Relaxed structures: NaLiS

In NaLiS, every Li atom was replaced by K, Cu or Ag. Each began in the structure of NaLiS, and the atoms and the lattice relaxed within its symmetry.

NaLiS (P4/nmm), relaxed in HSE06 (VASP):
{"group": "P4/nmm", "origin": 2, "cell": {"a": 4.016, "c": 6.493}, "sites": [["Li", "2a", 0.25, 0.75, 0], ["Na", "2c", 0.25, 0.25, 0.6497], ["S", "2c", 0.25, 0.25, 0.2158]]}

NaLiS (P4/nmm), relaxed in PBEsol+D3(BJ) (GPAW):
{"group": "P4/nmm", "origin": 2, "cell": {"a": 3.917, "c": 6.393}, "sites": [["Li", "2a", 0.25, 0.75, 0], ["Na", "2c", 0.25, 0.25, 0.6489], ["S", "2c", 0.25, 0.25, 0.2203]]}

NaLiS (P4/nmm), relaxed in mBEEF (VASP):
{"group": "P4/nmm", "origin": 2, "cell": {"a": 3.994, "c": 6.398}, "sites": [["Li", "2a", 0.25, 0.75, 0], ["Na", "2c", 0.25, 0.25, 0.6501], ["S", "2c", 0.25, 0.25, 0.2167]]}

NaKS (P4/nmm), unstable to distortion according to a learned potential, relaxed in PBEsol (VASP):
{"group": "P4/nmm", "origin": 2, "cell": {"a": 4.599, "c": 7.729}, "sites": [["K", "2a", 0.25, 0.75, 0], ["Na", "2c", 0.25, 0.25, 0.606], ["S", "2c", 0.25, 0.25, 0.2599]]}

NaKS (P4/nmm), unstable to distortion according to a learned potential, relaxed in r2SCAN (VASP):
{"group": "P4/nmm", "origin": 2, "cell": {"a": 4.607, "c": 7.793}, "sites": [["K", "2a", 0.25, 0.75, 0], ["Na", "2c", 0.25, 0.25, 0.6066], ["S", "2c", 0.25, 0.25, 0.2622]]}

NaKS (P4/nmm), unstable to distortion according to a learned potential, relaxed in PBEsol+D3(BJ) (GPAW):
{"group": "P4/nmm", "origin": 2, "cell": {"a": 4.403, "c": 7.672}, "sites": [["K", "2a", 0.25, 0.75, 0], ["Na", "2c", 0.25, 0.25, 0.6122], ["S", "2c", 0.25, 0.25, 0.2654]]}

NaKS (P4/nmm), unstable to distortion according to a learned potential, relaxed in mBEEF (VASP):
{"group": "P4/nmm", "origin": 2, "cell": {"a": 4.633, "c": 7.77}, "sites": [["K", "2a", 0.25, 0.75, 0], ["Na", "2c", 0.25, 0.25, 0.6038], ["S", "2c", 0.25, 0.25, 0.2635]]}

NaCuS (P4/nmm), relaxed in HSE06 (VASP) (doubtful: two programs disagree under PBEsol):
{"group": "P4/nmm", "origin": 2, "cell": {"a": 3.93, "c": 6.586}, "sites": [["Cu", "2a", 0.25, 0.75, 0], ["Na", "2c", 0.25, 0.25, 0.6555], ["S", "2c", 0.25, 0.25, 0.2203]]}

NaCuS (P4/nmm), relaxed in r2SCAN (VASP) (doubtful: two programs disagree under PBEsol):
{"group": "P4/nmm", "origin": 2, "cell": {"a": 3.878, "c": 6.588}, "sites": [["Cu", "2a", 0.25, 0.75, 0], ["Na", "2c", 0.25, 0.25, 0.655], ["S", "2c", 0.25, 0.25, 0.2208]]}

NaCuS (P4/nmm), relaxed in PBEsol+D3(BJ) (GPAW):
{"group": "P4/nmm", "origin": 2, "cell": {"a": 3.79, "c": 6.461}, "sites": [["Cu", "2a", 0.25, 0.75, 0], ["Na", "2c", 0.25, 0.25, 0.6518], ["S", "2c", 0.25, 0.25, 0.224]]}

NaCuS (P4/nmm), relaxed in mBEEF (VASP):
{"group": "P4/nmm", "origin": 2, "cell": {"a": 3.894, "c": 6.558}, "sites": [["Cu", "2a", 0.25, 0.75, 0], ["Na", "2c", 0.25, 0.25, 0.656], ["S", "2c", 0.25, 0.25, 0.2216]]}

NaAgS (P4/nmm), relaxed in PBEsol (VASP):
{"group": "P4/nmm", "origin": 2, "cell": {"a": 4.062, "c": 6.978}, "sites": [["Ag", "2a", 0.25, 0.75, 0], ["Na", "2c", 0.25, 0.25, 0.6525], ["S", "2c", 0.25, 0.25, 0.2474]]}

NaAgS (P4/nmm), relaxed in PBEsol+D3(BJ) (GPAW):
{"group": "P4/nmm", "origin": 2, "cell": {"a": 3.979, "c": 6.878}, "sites": [["Ag", "2a", 0.25, 0.75, 0], ["Na", "2c", 0.25, 0.25, 0.6512], ["S", "2c", 0.25, 0.25, 0.2538]]}
